Relaxed structures: WMo3Se8

In WMo3Se8, one Mo atom in 6 (site 1 of 3) was replaced by Nb or Ta. All runs used one cell of 24 atoms, in which the atoms and the lattice relaxed.

Nb substituting for Mo (site 1 of 3) in WMo3Se8 (Pmm2), 1 in 6, relaxed in rev-vdW-DF2 (VASP):
{"group": "Amm2", "cell": {"a": 12.871, "b": 6.657, "c": 11.53}, "sites": [["Mo", "2a", 0, 0, 0.3338], ["Mo", "2a", 0, 0, 0.8338], ["Mo", "2b", 0.5, 0, 0.1659], ["Mo", "4e", 0.5, 0.2489, 0.917], ["Nb", "2b", 0.5, 0, 0.6667], ["Se", "4c", 0.1298, 0, 0.1667], ["Se", "4c", 0.1298, 0, 0.6667], ["Se", "4c", 0.3693, 0, 0.8354], ["Se", "4c", 0.3715, 0, 0.3334], ["Se", "8f", 0.1299, 0.25, 0.9166], ["Se", "8f", 0.3693, 0.247, 0.0823], ["W", "4d", 0, 0.25, 0.0828]]}

Ta substituting for Mo (site 1 of 3) in WMo3Se8 (Pmm2), 1 in 6, relaxed in rev-vdW-DF2 (VASP):
{"group": "Amm2", "cell": {"a": 12.882, "b": 6.657, "c": 11.531}, "sites": [["Mo", "2a", 0, 0, 0.3338], ["Mo", "2a", 0, 0, 0.8339], ["Mo", "2b", 0.5, 0, 0.1664], ["Mo", "4e", 0.5, 0.2496, 0.9168], ["Se", "4c", 0.1296, 0, 0.1667], ["Se", "4c", 0.1296, 0, 0.6667], ["Se", "4c", 0.3695, 0, 0.8351], ["Se", "4c", 0.3713, 0, 0.3333], ["Se", "8f", 0.1298, 0.25, 0.9167], ["Se", "8f", 0.3695, 0.2473, 0.0824], ["Ta", "2b", 0.5, 0, 0.6666], ["W", "4d", 0, 0.25, 0.0828]]}
